Relaxed structures: Ta6AuAg

In Ta6AuAg, one Ag atom in 4 was replaced by Cu, Pd or Cd. All runs used one cell of 32 atoms, in which the atoms and the lattice relaxed.

Cu substituting for Ag in Ta6AuAg (Pm-3), 1 in 4, relaxed in PBEsol (VASP):
{"group": "Im-3", "cell": {"a": 10.335}, "sites": [["Ag", "6b", 0, 0, 0.5], ["Au", "8c", 0.25, 0.25, 0.25], ["Cu", "2a", 0, 0, 0], ["Ta", "24g", 0, 0.1254, 0.2425], ["Ta", "24g", 0, 0.3748, 0.253]]}

Pd substituting for Ag in Ta6AuAg (Pm-3), 1 in 4, relaxed in PBEsol (VASP):
{"group": "Im-3", "cell": {"a": 10.347}, "sites": [["Ag", "6b", 0, 0, 0.5], ["Au", "8c", 0.25, 0.25, 0.25], ["Pd", "2a", 0, 0, 0], ["Ta", "24g", 0, 0.1245, 0.2487], ["Ta", "24g", 0, 0.3741, 0.2492]]}

Cd substituting for Ag in Ta6AuAg (Pm-3), 1 in 4, relaxed in PBEsol (VASP):
{"group": "Im-3", "cell": {"a": 10.373}, "sites": [["Ag", "6b", 0, 0, 0.5], ["Au", "8c", 0.25, 0.25, 0.25], ["Cd", "2a", 0, 0, 0], ["Ta", "24g", 0, 0.1267, 0.251], ["Ta", "24g", 0, 0.3751, 0.2507]]}
